Relaxed structures: InAlPAs

In InAlPAs, every In atom was replaced by Sc, La or Tl. Each began in the structure of InAlPAs, and the atoms and the lattice relaxed within its symmetry.

InAlPAs (P-4m2), relaxed in LDA (VASP):
{"group": "P-4m2", "cell": {"a": 4.053, "c": 11.456}, "sites": [["Al", "2e", 0, 0, 0.2415], ["As", "2g", 0, 0.5, 0.6395], ["In", "1b", 0.5, 0.5, 0], ["In", "1c", 0.5, 0.5, 0.5], ["P", "2g", 0, 0.5, 0.1312]]}

InAlPAs (P-4m2), relaxed in r2SCAN+D3(BJ) (VASP):
{"group": "P-4m2", "cell": {"a": 4.066, "c": 11.535}, "sites": [["Al", "2e", 0, 0, 0.2417], ["As", "2g", 0, 0.5, 0.6402], ["In", "1b", 0.5, 0.5, 0], ["In", "1c", 0.5, 0.5, 0.5], ["P", "2g", 0, 0.5, 0.132]]}

ScAlPAs (P-4m2), relaxed in PBEsol (our DFT code):
{"group": "P-4m2", "cell": {"a": 4.014, "c": 11.931}, "sites": [["Al", "2e", 0, 0, 0.2409], ["As", "2g", 0, 0.5, 0.6392], ["P", "2g", 0, 0.5, 0.1305], ["Sc", "1b", 0.5, 0.5, 0], ["Sc", "1c", 0.5, 0.5, 0.5]]}

ScAlPAs (P-4m2), relaxed in LDA (VASP):
{"group": "P-4m2", "cell": {"a": 3.986, "c": 11.863}, "sites": [["Al", "2e", 0, 0, 0.241], ["As", "2g", 0, 0.5, 0.6388], ["P", "2g", 0, 0.5, 0.1303], ["Sc", "1b", 0.5, 0.5, 0], ["Sc", "1c", 0.5, 0.5, 0.5]]}

LaAlPAs (P-4m2), unstable to distortion according to a learned potential, relaxed in PBEsol (our DFT code):
{"group": "P-4m2", "cell": {"a": 4.177, "c": 12.985}, "sites": [["Al", "2e", 0, 0, 0.2417], ["As", "2g", 0, 0.5, 0.653], ["La", "1b", 0.5, 0.5, 0], ["La", "1c", 0.5, 0.5, 0.5], ["P", "2g", 0, 0.5, 0.1451]]}

LaAlPAs (P-4m2), unstable to distortion according to a learned potential, relaxed in LDA (VASP):
{"group": "P-4m2", "cell": {"a": 4.144, "c": 12.948}, "sites": [["Al", "2e", 0, 0, 0.2418], ["As", "2g", 0, 0.5, 0.6529], ["La", "1b", 0.5, 0.5, 0], ["La", "1c", 0.5, 0.5, 0.5], ["P", "2g", 0, 0.5, 0.1452]]}

TlAlPAs (P-4m2), relaxed in PBEsol (our DFT code):
{"group": "P-4m2", "cell": {"a": 4.117, "c": 11.681}, "sites": [["Al", "2e", 0, 0, 0.2411], ["As", "2g", 0, 0.5, 0.6434], ["P", "2g", 0, 0.5, 0.1347], ["Tl", "1b", 0.5, 0.5, 0], ["Tl", "1c", 0.5, 0.5, 0.5]]}

TlAlPAs (P-4m2), relaxed in LDA (VASP):
{"group": "P-4m2", "cell": {"a": 4.093, "c": 11.587}, "sites": [["Al", "2e", 0, 0, 0.2412], ["As", "2g", 0, 0.5, 0.6431], ["P", "2g", 0, 0.5, 0.1345], ["Tl", "1b", 0.5, 0.5, 0], ["Tl", "1c", 0.5, 0.5, 0.5]]}

TlAlPAs (P-4m2), relaxed in r2SCAN+D3(BJ) (VASP):
{"group": "P-4m2", "cell": {"a": 4.104, "c": 11.675}, "sites": [["Al", "2e", 0, 0, 0.2414], ["As", "2g", 0, 0.5, 0.6439], ["P", "2g", 0, 0.5, 0.1353], ["Tl", "1b", 0.5, 0.5, 0], ["Tl", "1c", 0.5, 0.5, 0.5]]}

LaAlPAs (P-4m2), held on the lattice of InAlPAs, relaxed in r2SCAN (our DFT code):
{"group": "P-4m2", "cell": {"a": 4.088, "c": 11.58}, "sites": [["Al", "2e", 0, 0, 0.2401], ["As", "2g", 0, 0.5, 0.6591], ["La", "1b", 0.5, 0.5, 0], ["La", "1c", 0.5, 0.5, 0.5], ["P", "2g", 0, 0.5, 0.1504]]}

LaAlPAs (P-4m2), held on the lattice of InAlPAs, relaxed in PBEsol (our DFT code):
{"group": "P-4m2", "cell": {"a": 4.081, "c": 11.523}, "sites": [["Al", "2e", 0, 0, 0.2393], ["As", "2g", 0, 0.5, 0.6589], ["La", "1b", 0.5, 0.5, 0], ["La", "1c", 0.5, 0.5, 0.5], ["P", "2g", 0, 0.5, 0.1497]]}

LaAlPAs (P-4m2), held on the lattice of InAlPAs, relaxed in LDA (VASP):
{"group": "P-4m2", "cell": {"a": 4.056, "c": 11.439}, "sites": [["Al", "2e", 0, 0, 0.239], ["As", "2g", 0, 0.5, 0.6591], ["La", "1b", 0.5, 0.5, 0], ["La", "1c", 0.5, 0.5, 0.5], ["P", "2g", 0, 0.5, 0.1499]]}
